Crystal record: Ba2Pt2InSnGe4 (P4mm)

Ba2Pt2InSnGe4 was derived from BaPtSnGe2 (I4mm) by making a 1 + 1 superlattice of Sn and In (001) planes (on the ordered crystal's own axes).

r2SCAN: meta-GGA DFT (our DFT code), gave the structure
HSE06: hybrid DFT (our DFT code), relaxed for itself
PBEsol: plane-wave DFT (our DFT code), relaxed for itself

Computing times, on virtual CPUs of a shared AMD EPYC server
Method | k-points | One run
r2SCAN (our DFT code) | 7×7×3 | 90 s on 1 CPU
r2SCAN (VASP) | 7×7×3 | not given
PBEsol (our DFT code) | 7×7×3 | 50 s on 1 CPU
MS2 (GPAW) | 7×7×3 | not given
rMGGAC (VASP) | 7×7×3 | not given
HSE06 (our DFT code) | 7×7×3 | 82 s on 6 CPUs
HISS (our DFT code) | 7×7×3 | 82 s on 6 CPUs
One run is the wall time to compute the 10-atom cell from scratch, at fixed geometry with those k-points, plus any analysis of its bands, orbitals and charges, which differs between methods.

HSE06 tends to make a metal's bands too wide and its moments too large, so a GGA is often nearer to measurement. The density of states is a broadened average over interpolated bands, and can be 20% or more from the value at the Fermi level itself. The k-mesh alone can make changes of about 3% in the density of states, so its trend here is hardly resolved.

Formation energy (eV/atom): r2SCAN gives −0.666, HSE06 gives −0.672, PBEsol gives −0.666
Volume per atom (Å³): r2SCAN gives 23.51, HSE06 gives 23.36, PBEsol gives 22.89
Bulk modulus (GPa): PBEsol gives 80
Density of states within 0.4 eV of E_F (states/eV per atom): r2SCAN gives 0.35, HSE06 gives 0.29, PBEsol gives 0.35
Shear modulus (GPa): PBEsol gives 35
Debye temperature from elasticity (K): PBEsol gives 237

It has no band gap in r2SCAN. It has none in HSE06 or HISS either.

At 0 K, PBEsol finds no imaginary vibration at the zone centre.

data_Ba2Pt2InSnGe4
_symmetry_space_group_name_H-M 'P4mm'
_symmetry_Int_Tables_number 99
_cell_length_a 4.715
_cell_length_b 4.715
_cell_length_c 10.576
_cell_angle_alpha 90
_cell_angle_beta 90
_cell_angle_gamma 90
loop_
_atom_site_label
_atom_site_fract_x
_atom_site_fract_y
_atom_site_fract_z
Ge1 0 0.5 0.7543
Ge2 0 0.5 0.2554
In1 0 0 0.6007
Sn1 0.5 0.5 0.105
Ba1 0.5 0.5 0.4989
Ba2 0 0 0.0004
Pt1 0.5 0.5 0.8481
Pt2 0 0 0.3438